Hexagonal Gd10RuAl3 from first principles

The starting structure is that of Y10RuAl3 (P63/mmc), with Y replaced by Gd.

Method
VASP relaxed the atoms and the lattice in PBE+U, with PBE PAW potentials (Al, Ru_pv, Gd), a 520 eV cutoff, Gaussian smearing of 0.1 eV, U = 6 eV on Gd f and 3×3×3 k-points along the computed cell's own vectors. The spins are collinear and spin–orbit coupling is left out, so no moment has an orbital part. An atom's moment is the part within a sphere round it, so the atoms' moments needn't add up to the cell's.

Computing times, on virtual CPUs of a shared server
Method | k-points | Work | Runs | Total CPU time
PBE+U (VASP) | 3×3×3 | 1 cell of 28 atoms, relaxed | 2 | 13 h
A total includes any relaxation, mostly from another method's geometry, and further runs for band edges, spin states, other properties or references, whose cells and meshes can differ.

The PBE+U formation energy is against the pure elements, each relaxed by the same method, and has no fitted corrections. In a test on known compounds, such values lay typically 0.05 eV per atom from measured enthalpies, and over 0.18 in one case of ten. It doesn't show whether the crystal is stable against other compounds.

Structure
The crystal is hexagonal, P63/mmc (No. 194), with a = 9.688 Å, c = 9.727 Å. These and the sites are of the conventional cell, and the computed one has 28 atoms.

Element | Site | Position | Spin moment in PBE+U (μB)
Al | 6h | 0.2250, 0.1125, 1/4 | −0.02
Ru | 2c | 1/3, 2/3, 1/4 | −0.36
Gd | 12k | 0.2062, 0.4124, 0.0601 | 7.01
Gd | 6h | 0.5403, 0.0807, 1/4 | 7.03
Gd | 2a | 0, 0, 0 | 7.09

Results
Net spin moment of the 28-atom cell: PBE+U gives 149.42 μB
Formation energy: PBE+U gives −0.226 eV/atom
Volume: PBE+U gives 28.24 Å³ per atom

In PBE+U the state given has antiparallel spins that don't cancel, and no gap or one of under 0.1 eV. Its spins started with sizes of 7 μB on Gd. The crystal was relaxed from a start with parallel spins. No other order was tried, so the true one is left open. The relaxation kept the symmetry of the atoms and their starting spins. Any distortions of under 0.02 Å were then averaged out.